Computed properties of AgGa6Sn (P4/mmm)

The starting structure is a calculated one from the Alexandria database (agm003774539).

We optimised the atoms and lattice with plane-wave r2SCAN in VASP, keeping the symmetry. For comparison we relaxed it with PBEsol (VASP), the machine-learned potential PET-MAD-S 1.6 and GAM (VASP).

Computing times, on virtual CPUs of a shared Intel Xeon server
Method | k-points | One run
r2SCAN (VASP) | 9×9×5 | not given
r2SCAN (GPAW) | 9×9×5 | 92 s on 6 CPUs
PBEsol (VASP) | 9×9×5 | not given
GAM (VASP) | 9×9×5 | not given
r2SCAN+D3(BJ) (VASP) | 9×9×5 | not given
PET-MAD-S 1.6 | n/a | under 1 s on 1 CPU
One run is the wall time to compute the 8-atom cell from scratch, at fixed geometry with those k-points, plus any analysis of its bands, orbitals and charges, which differs between methods.

GAM is a nonseparable gradient functional of the Minnesota family, made for molecules, including those with transition metals. The density of states is a broadened average over interpolated bands, and can be 20% or more from the value at the Fermi level itself.

{"space_group": "P4/mmm (No. 123)", "abc_angstrom": [4.337, 4.337, 8.091], "angles": [90, 90, 90], "sites": [["Ga", "1c", 0.5, 0.5, 0], ["Ga", "1d", 0.5, 0.5, 0.5], ["Ga", "4i", 0, 0.5, 0.2324], ["Ag", "1a", 0, 0, 0], ["Sn", "1b", 0, 0, 0.5]]}

Method | Formation energy (eV/atom) | Volume per atom (Å³) | Bulk modulus (GPa) | Density of states at E_F (states/eV per atom)
r2SCAN | 0.162 | 19.03 | n/a | 0.37
PBEsol | 0.033 | 18.70 | n/a | 0.39
PET-MAD-S 1.6 | 0.153 | 18.86 | 56 | n/a
GAM | −0.154 | 19.29 | n/a | 0.39

It has no band gap in r2SCAN, and the states at the Fermi level are mainly Ga p and Ga s.

At 0 K, PET-MAD-S 1.6 finds it unstable, with imaginary vibration at the zone centre (down to 53i cm⁻¹). In r2SCAN it is unstable against its elements.